Tetragonal NaAuCl2 from first principles

NaAuCl2 was built from AgCuCl2 (P4/mmm; itself made from AgCl by substitution) by replacing Ag by Na, then replacing Cu by Au.

Structure relaxed by PBE in the program GPAW. Relaxed separately: the machine-learned potential PET-OMat-S.

Computing times, on virtual CPUs of a shared server
Method | k-points | One run
PBE (GPAW) | 9×9×6 | 55 s on 2 CPUs
PET-OMat-S | n/a | under 1 s on 1 CPU
One run is the wall time to compute the 4-atom cell from scratch, at fixed geometry with those k-points, plus any analysis of its bands, orbitals and charges, which differs between methods.

A machine-learned potential finds that this structure, once disturbed, distorts and gains at least 169 meV per atom. The density of states is a broadened average over interpolated bands, and can be 20% or more from the value at the Fermi level itself.

Tetragonal, P4/mmm (No. 123), with a = 4.017 Å, c = 5.545 Å
Cl 1b (0, 0, 1/2), 1c (1/2, 1/2, 0)
Au 1d (1/2, 1/2, 1/2)
Na 1a (0, 0, 0)

Property | PBE | PET-OMat-S
Formation energy (eV/atom) | −0.856 | −0.960
Volume per atom (Å³) | 22.37 | 22.33
Bulk modulus (GPa) | n/a | 36
Density of states at E_F (states/eV per atom) | 0.13 | n/a

It has no band gap in PBE, and the states at the Fermi level are mainly Au d and Cl p. Local-orbital LDA in the program SIESTA disagrees on the volume per atom, giving 20.03 Å³.

At 0 K, PET-OMat-S finds it unstable, with imaginary vibration in a supercell of 32 atoms (down to 170i cm⁻¹).